Relaxed structures: MgZn5Se4Te2

In MgZn5Se4Te2, a fraction x of the Zn atoms was replaced by Hg. Every composition used one cell of 12 atoms with 5 of these sites, and the atoms and the lattice relaxed.

MgZn5Se4Te2 (P31m), relaxed in r2SCAN+D3(BJ) (our DFT code):
{"group": "P31m", "cell": {"a": 7.13, "c": 6.767}, "sites": [["Mg", "1a", 0, 0, 0.5055], ["Se", "1a", 0, 0, 0.8875], ["Se", "3c", 0, 0.3396, 0.3725], ["Te", "2b", "1/3", "2/3", 0.8706], ["Zn", "2b", "1/3", "2/3", 0.4818], ["Zn", "3c", 0, 0.3204, 0.0116]]}

MgZn5Se4Te2 (P31m), relaxed in AM05 (SIESTA):
{"group": "P31m", "cell": {"a": 7.163, "c": 6.748}, "sites": [["Mg", "1a", 0, 0, 0.5057], ["Se", "1a", 0, 0, 0.8913], ["Se", "3c", 0, 0.342, 0.3725], ["Te", "2b", "1/3", "2/3", 0.8715], ["Zn", "2b", "1/3", "2/3", 0.4805], ["Zn", "3c", 0, 0.3206, 0.0105]]}

MgZn4HgSe4Te2 (Cm), relaxed in PBEsol (our DFT code):
{"group": "Cm", "cell": {"a": 7.241, "b": 12.486, "c": 6.846, "beta": 90.12}, "sites": [["Hg", "2a", 0.325, 0, 0.9928], ["Mg", "2a", 0.4951, 0.5, 0.4963], ["Se", "2a", 0.3417, 0, 0.6038], ["Se", "2a", 0.4793, 0.5, 0.1167], ["Se", "4b", 0.3286, 0.3288, 0.6301], ["Te", "4b", 0.0105, 0.3229, 0.135], ["Zn", "4b", 0.0022, 0.3315, 0.5192], ["Zn", "4b", 0.3381, 0.3399, 0.9858]]}

MgZn2Hg3Se4Te2 (Cm), relaxed in PBEsol (our DFT code):
{"group": "Cm", "cell": {"a": 7.429, "b": 12.815, "c": 7.027, "beta": 90.08}, "sites": [["Hg", "2a", 0.3182, 0, 0.9981], ["Hg", "4b", 0.0029, 0.3314, 0.511], ["Mg", "2a", 0.4944, 0.5, 0.495], ["Se", "2a", 0.321, 0, 0.6176], ["Se", "2a", 0.4792, 0.5, 0.1241], ["Se", "4b", 0.3393, 0.3394, 0.6429], ["Te", "4b", 0.0099, 0.3234, 0.1141], ["Zn", "4b", 0.3414, 0.3436, 0.9896]]}

MgZn2Hg3Se4Te2 (Cm), relaxed in r2SCAN+D3(BJ) (our DFT code):
{"group": "Cm", "cell": {"a": 7.439, "b": 12.824, "c": 7.035, "beta": 90.11}, "sites": [["Hg", "2a", 0.3179, 0, 0.9987], ["Hg", "4b", 0.0026, 0.3314, 0.5105], ["Mg", "2a", 0.494, 0.5, 0.4954], ["Se", "2a", 0.3185, 0, 0.6167], ["Se", "2a", 0.4785, 0.5, 0.1271], ["Se", "4b", 0.3402, 0.3406, 0.643], ["Te", "4b", 0.0107, 0.3231, 0.1133], ["Zn", "4b", 0.3421, 0.3442, 0.9893]]}

MgZn2Hg3Se4Te2 (Cm), relaxed in AM05 (SIESTA):
{"group": "Cm", "cell": {"a": 7.467, "b": 12.839, "c": 6.972, "beta": 90.25}, "sites": [["Hg", "2a", 0.3163, 0, 0.9974], ["Hg", "4b", 0.004, 0.3312, 0.5128], ["Mg", "2a", 0.4939, 0.5, 0.4975], ["Se", "2a", 0.3226, 0, 0.6154], ["Se", "2a", 0.4813, 0.5, 0.123], ["Se", "4b", 0.3385, 0.3382, 0.6413], ["Te", "4b", 0.0094, 0.3241, 0.1126], ["Zn", "4b", 0.3411, 0.3438, 0.9917]]}

MgZnHg4Se4Te2 (Cm), relaxed in PBEsol (our DFT code):
{"group": "Cm", "cell": {"a": 7.515, "b": 13.031, "c": 7.113, "beta": 90.14}, "sites": [["Hg", "4b", 0.3433, 0.3404, 0.0066], ["Hg", "4b", 0.4966, 0.1647, 0.4865], ["Mg", "2a", 0.0057, 0, 0.5031], ["Se", "2a", 0.0203, 0, 0.8698], ["Se", "2a", 0.3216, 0, 0.3552], ["Se", "4b", 0.3381, 0.339, 0.381], ["Te", "4b", 0.4915, 0.1569, 0.8805], ["Zn", "2a", 0.3134, 0, 0.0129]]}

MgHg5Se4Te2 (P31m), relaxed in r2SCAN+D3(BJ) (our DFT code):
{"group": "P31m", "cell": {"a": 7.63, "c": 7.231}, "sites": [["Hg", "2b", "1/3", "2/3", 0.485], ["Hg", "3c", 0, 0.3159, 0.0114], ["Mg", "1a", 0, 0, 0.5005], ["Se", "1a", 0, 0, 0.8585], ["Se", "3c", 0, 0.3206, 0.3791], ["Te", "2b", "1/3", "2/3", 0.8748]]}

MgHg5Se4Te2 (P31m), relaxed in AM05 (SIESTA):
{"group": "P31m", "cell": {"a": 7.646, "c": 7.123}, "sites": [["Hg", "2b", "1/3", "2/3", 0.4848], ["Hg", "3c", 0, 0.3165, 0.007], ["Mg", "1a", 0, 0, 0.4983], ["Se", "1a", 0, 0, 0.8655], ["Se", "3c", 0, 0.3254, 0.3795], ["Te", "2b", "1/3", "2/3", 0.8785]]}
